Crystal record: PbRu2SnO6 (R3)

PbRu2SnO6 was modelled from PbBi2SnO6 (R3; itself made from BiFeO3 by substitution) by replacing Bi by Ru.

How was it computed?
VASP relaxed the cell in LDA, with PBE PAW potentials (O, Ru_pv, Sn_d, Pb_d), a 520 eV cutoff, Gaussian smearing of 0.1 eV. That geometry also served for rSCAN (VASP).

Computing times, on virtual CPUs of a shared server
Method | k-points | One run
LDA (VASP) | 7×7×7 | 4.3 min on 1 CPU
rSCAN (VASP) | 7×7×7 | 3.3 min on 4 CPUs
One run is the wall time to compute the 10-atom cell from scratch, at fixed geometry with those k-points, plus any analysis of its bands, orbitals and charges, which differs between methods.

The density of states is a broadened average over interpolated bands, and can be 20% or more from the value at the Fermi level itself. The orbitals' densities at the program's own Fermi level add up to more than the LDA density of states. Two such values in three are over 10% too low, and some by half.

Where are the atoms?
The crystal is trigonal (R3). Its primitive cell in extended XYZ format, in Å:
10
Lattice="-3.995 -2.8212 1.6288 -3.995 2.8212 1.6288 -3.995 0 -3.2576" pbc="T T T"
O -5.241 1.845 0.341
O -5.241 -1.218 1.427
O -5.241 -0.627 -1.768
O -7.309 0.52 1.418
O -7.309 -1.488 -0.258
O -7.309 0.968 -1.16
Sn -9.028 0 0
Pb -3.105 0 0
Ru -6.018 0 0
Ru -11.96 0 0

What does the calculation predict?
Property | Method and value
Formation energy (eV/atom) | LDA gives −1.341
Volume per atom (Å³) | LDA gives 11.01
Density of states at E_F (states/eV per atom) | LDA gives 0.32, rSCAN gives 0.25

It has no band gap in LDA, and the states at the Fermi level are mainly Ru d. Local-orbital PBE in the program SIESTA disagrees on the density of states at E_F, giving 0.77 states/eV per atom. The machine-learned potential SevenNet-l3i5 has no result, as it relaxes the crystal to another structure.

What is known of its stability?
At 0 K, local-orbital PBE in the program SIESTA finds no imaginary vibration at the zone centre.